Relaxed structures: PtS2

One point defect at a time was put into a sheet of PtS2: S vacancy; Pt-on-S antisite. The perfect cell has 36 atoms. Its lattice was held, and the atoms relaxed.

A sheet of PtS2, relaxed in HSE06 (VASP):
36
Lattice="-10.5613 6.0976 0 0 -12.1951 0 0 0 15.4676" pbc="T T F"
S -3.52 -8.13 6.505
S 0 -8.13 6.505
S -8.801 -5.081 6.505
S -5.281 -5.081 6.505
S -1.76 -5.081 6.505
S -7.041 -2.033 6.505
S -3.52 -2.033 6.505
S 0 -2.033 6.505
S -8.801 1.016 6.505
S -5.281 1.016 6.505
S -1.76 1.016 6.505
S -7.041 4.065 6.505
Pt -1.76 -9.146 7.731
Pt -7.041 -6.098 7.731
Pt -3.52 -6.098 7.731
Pt 0 -6.098 7.731
Pt -8.801 -3.049 7.731
Pt -5.281 -3.049 7.731
Pt -1.76 -3.049 7.731
Pt -7.041 0 7.731
Pt -3.52 0 7.731
Pt 0 0 7.731
Pt -8.801 3.049 7.731
Pt -5.281 3.049 7.731
S 0 -10.163 8.956
S -5.281 -7.114 8.956
S -1.76 -7.114 8.956
S -7.041 -4.065 8.956
S -3.52 -4.065 8.956
S 0 -4.065 8.956
S -8.801 -1.016 8.956
S -5.281 -1.016 8.956
S -1.76 -1.016 8.956
S -7.041 2.033 8.956
S -3.52 2.033 8.956
S -8.801 5.081 8.956

A neutral S vacancy in a sheet of PtS2, 36-atom cell, relaxed in HSE06 (VASP):
35
Lattice="-10.5613 6.0976 0 0 -12.1951 0 0 0 15.4676" pbc="T T F"
S -1.752 -11.174 6.483
S -3.51 -8.136 6.529
S 0 -8.14 6.483
S -8.809 -5.077 6.483
S -5.273 -5.085 6.517
S -1.761 -5.073 6.517
S -7.051 -2.038 6.529
S -3.528 -2.037 6.517
S 0 -2.021 6.529
S -8.8 1.025 6.517
S -5.288 1.013 6.517
S -7.034 4.06 6.517
Pt 0 -12.133 7.682
Pt -5.262 -9.151 7.745
Pt -1.706 -9.178 7.682
Pt -7.046 -6.095 7.723
Pt -3.507 -6.112 7.745
Pt 0 -6.104 7.723
Pt -8.855 -3.08 7.682
Pt -5.299 -3.053 7.745
Pt -1.755 -3.03 7.745
Pt -7.054 -0.014 7.745
Pt -3.515 0.003 7.723
Pt -8.807 3.067 7.745
S -3.465 -10.17 8.949
S -1.726 -7.158 8.949
S -8.822 -7.062 8.949
S -7.097 -4.073 8.949
S -8.836 -1.061 8.949
S -1.739 -0.964 8.949
S -5.281 -7.114 8.965
S -3.52 -4.065 8.953
S 0 -4.065 8.965
S -5.28 -1.016 8.965
S -7.041 2.033 8.953

A neutral S vacancy in a sheet of PtS2, 36-atom cell, relaxed in PBEsol (VASP):
35
Lattice="-10.5971 6.1182 0 0 -12.2364 0 0 0 15.4676" pbc="T T F"
S -1.757 -11.212 6.489
S -3.526 -8.161 6.54
S 0 -8.168 6.489
S -8.84 -5.093 6.489
S -5.292 -5.102 6.526
S -1.767 -5.091 6.526
S -7.071 -2.043 6.54
S -3.538 -2.043 6.526
S 0 -2.032 6.54
S -8.83 1.027 6.526
S -5.305 1.016 6.526
S -7.059 4.075 6.526
Pt 0 -12.17 7.679
Pt -5.278 -9.18 7.744
Pt -1.708 -9.211 7.679
Pt -7.07 -6.115 7.723
Pt -3.519 -6.135 7.744
Pt 0 -6.124 7.723
Pt -8.889 -3.092 7.679
Pt -5.319 -3.062 7.744
Pt -1.758 -3.039 7.744
Pt -7.078 -0.017 7.744
Pt -3.527 0.003 7.723
Pt -8.839 3.079 7.744
S -3.472 -10.203 8.94
S -1.731 -7.187 8.94
S -8.856 -7.083 8.94
S -7.125 -4.085 8.94
S -3.532 -4.079 8.945
S -8.866 -1.069 8.94
S -1.741 -0.964 8.94
S -7.065 2.039 8.945
S -5.298 -7.138 8.958
S 0 -4.079 8.958
S -5.299 -1.02 8.958

A neutral S vacancy in a sheet of PtS2, 36-atom cell, relaxed in r2SCAN (VASP):
35
Lattice="-10.6135 6.1277 0 0 -12.2554 0 0 0 15.4676" pbc="T T F"
S -1.756 -11.227 6.476
S -3.536 -8.171 6.514
S 0 -8.185 6.476
S -8.857 -5.099 6.476
S -5.302 -5.108 6.503
S -1.769 -5.102 6.503
S -7.077 -2.044 6.514
S -3.542 -2.045 6.503
S 0 -2.041 6.514
S -8.844 1.026 6.503
S -5.311 1.019 6.503
S -7.072 4.082 6.503
Pt 0 -12.197 7.681
Pt -5.289 -9.193 7.743
Pt -1.718 -9.221 7.681
Pt -7.082 -6.124 7.725
Pt -3.527 -6.142 7.743
Pt 0 -6.135 7.725
Pt -8.895 -3.093 7.681
Pt -5.325 -3.066 7.743
Pt -1.762 -3.047 7.743
Pt -7.086 -0.014 7.743
Pt -3.532 0.004 7.725
Pt -8.852 3.08 7.743
S -3.484 -10.218 8.964
S -1.737 -7.193 8.964
S -8.867 -7.099 8.964
S -5.307 -7.149 8.98
S -7.13 -4.091 8.964
S -3.538 -4.085 8.968
S 0 -4.086 8.98
S -8.877 -1.066 8.964
S -5.306 -1.021 8.98
S -1.747 -0.971 8.964
S -7.076 2.043 8.968

A neutral Pt-on-S antisite in a sheet of PtS2, 36-atom cell, relaxed in HSE06 (VASP):
36
Lattice="-10.5613 6.0976 0 0 -12.1951 0 0 0 15.4676" pbc="T T F"
S -1.744 -11.17 6.519
S -3.532 -8.123 6.48
S 0 -8.149 6.519
S -8.817 -5.072 6.519
S -5.282 -5.081 6.499
S -1.759 -5.083 6.499
S -7.029 -2.026 6.48
S -3.52 -2.031 6.499
S 0 -2.046 6.48
S -8.802 1.015 6.499
S -5.279 1.016 6.499
S -7.042 4.066 6.499
Pt -5.277 -9.145 7.721
Pt -1.769 -9.142 7.716
Pt -7.044 -6.096 7.723
Pt -3.52 -6.101 7.721
Pt 0 -6.101 7.723
Pt -8.793 -3.044 7.716
Pt -5.284 -3.047 7.721
Pt -1.757 -3.047 7.721
Pt -7.041 -0.004 7.721
Pt -3.517 0.002 7.723
Pt 0 -0.01 7.716
Pt -8.804 3.051 7.721
S -5.279 -7.115 8.946
S -3.52 -4.065 8.947
S 0 -4.063 8.946
S -5.282 -1.017 8.946
S -7.041 2.033 8.947
S -3.512 -10.165 8.952
S -8.803 -7.106 8.952
S -1.754 -7.12 8.952
S -7.049 -4.067 8.952
S -8.807 -1.022 8.952
S -1.758 -1.008 8.952
Pt 0 -10.163 9.223

A neutral Pt-on-S antisite in a sheet of PtS2, 36-atom cell, relaxed in PBEsol (VASP):
36
Lattice="-10.5971 6.1182 0 0 -12.2364 0 0 0 15.4676" pbc="T T F"
S -1.753 -11.209 6.52
S -3.54 -8.153 6.494
S 0 -8.173 6.52
S -8.844 -5.091 6.52
S -5.299 -5.099 6.509
S -1.766 -5.099 6.509
S -7.057 -2.035 6.494
S -3.532 -2.039 6.509
S 0 -2.049 6.494
S -8.831 1.019 6.509
S -5.298 1.019 6.509
S -7.065 4.08 6.509
Pt -5.293 -9.176 7.722
Pt -1.772 -9.174 7.713
Pt -7.067 -6.117 7.723
Pt -3.531 -6.123 7.722
Pt 0 -6.121 7.723
Pt -8.825 -3.056 7.713
Pt -5.304 -3.058 7.722
Pt -1.763 -3.055 7.722
Pt -7.066 -0.005 7.722
Pt -3.53 0.001 7.723
Pt 0 -0.007 7.713
Pt -8.835 3.063 7.722
S -3.52 -10.2 8.945
S -8.834 -7.125 8.945
S -5.297 -7.139 8.94
S -1.757 -7.147 8.945
S -7.077 -4.082 8.945
S -3.532 -4.079 8.94
S 0 -4.077 8.94
S -8.84 -1.029 8.945
S -5.3 -1.021 8.94
S -1.763 -1.007 8.945
S -7.065 2.039 8.94
Pt 0 -10.197 9.198

A neutral Pt-on-S antisite in a sheet of PtS2, 36-atom cell, relaxed in r2SCAN (VASP):
36
Lattice="-10.6135 6.1277 0 0 -12.2554 0 0 0 15.4676" pbc="T T F"
S -1.754 -11.225 6.502
S -3.553 -8.162 6.468
S 0 -8.188 6.502
S -8.86 -5.098 6.502
S -5.309 -5.105 6.487
S -1.769 -5.109 6.487
S 0 -2.06 6.468
S -7.061 -2.034 6.468
S -3.536 -2.041 6.487
S -8.845 1.019 6.487
S -5.305 1.023 6.487
S -7.078 4.086 6.487
Pt -5.304 -9.189 7.723
Pt -1.778 -9.186 7.713
Pt -7.079 -6.126 7.724
Pt -3.539 -6.131 7.723
Pt 0 -6.132 7.724
Pt -8.835 -3.058 7.713
Pt -5.309 -3.061 7.723
Pt -1.765 -3.063 7.723
Pt -7.075 -0.003 7.723
Pt -3.534 0.002 7.724
Pt 0 -0.011 7.713
Pt -8.848 3.065 7.723
S -3.528 -10.214 8.966
S -1.763 -7.156 8.966
S -8.848 -7.14 8.966
S -5.307 -7.149 8.962
S -7.085 -4.086 8.966
S -3.538 -4.085 8.964
S 0 -4.085 8.962
S -8.85 -1.029 8.966
S -5.307 -1.021 8.962
S -1.765 -1.012 8.966
S -7.076 2.043 8.964
Pt 0 -10.213 9.207
